Relaxed structures: GaAlN2

In GaAlN2, every Al atom was replaced by Sc, Y or In. Each began in the structure of GaAlN2, and the atoms and the lattice relaxed within its symmetry.

GaScN2 (P-4m2), relaxed in PBE (VASP):
{"group": "P-4m2", "cell": {"a": 3.348, "c": 4.722}, "sites": [["Ga", "1a", 0, 0, 0], ["N", "2g", 0, 0.5, 0.235], ["Sc", "1c", 0.5, 0.5, 0.5]]}

GaScN2 (P-4m2), held on the lattice of GaAlN2, relaxed in PBE (VASP):
{"group": "P-4m2", "cell": {"a": 3.168, "c": 4.462}, "sites": [["Ga", "1a", 0, 0, 0], ["N", "2g", 0, 0.5, 0.2313], ["Sc", "1c", 0.5, 0.5, 0.5]]}
